Relaxed structures: PbCdSn2Te4

In PbCdSn2Te4, a fraction x of the Te atoms was replaced by S. Every composition used one cell of 16 atoms with 8 of these sites, and the atoms and the lattice relaxed.

PbCdSn2Te4 (Imma), relaxed in PBEsol (VASP):
{"group": "Imma", "cell": {"a": 8.813, "b": 8.883, "c": 12.524}, "sites": [["Cd", "4b", 0, 0, 0.5], ["Pb", "4d", 0.25, 0.25, 0.75], ["Sn", "4a", 0, 0, 0], ["Sn", "4c", 0.25, 0.25, 0.25], ["Te", "8h", 0, 0.0056, 0.2544], ["Te", "8i", 0.2409, 0.25, 0.4973]]}

PbCdSn2S4 (Imma), relaxed in PBEsol (VASP):
{"group": "Imma", "cell": {"a": 8.054, "b": 8.087, "c": 11.419}, "sites": [["Cd", "4b", 0, 0, 0.5], ["Pb", "4c", 0.25, 0.25, 0.25], ["S", "8h", 0, 0.0063, 0.7446], ["S", "8i", 0.2383, 0.25, 0.5031], ["Sn", "4a", 0, 0, 0], ["Sn", "4d", 0.25, 0.25, 0.75]]}
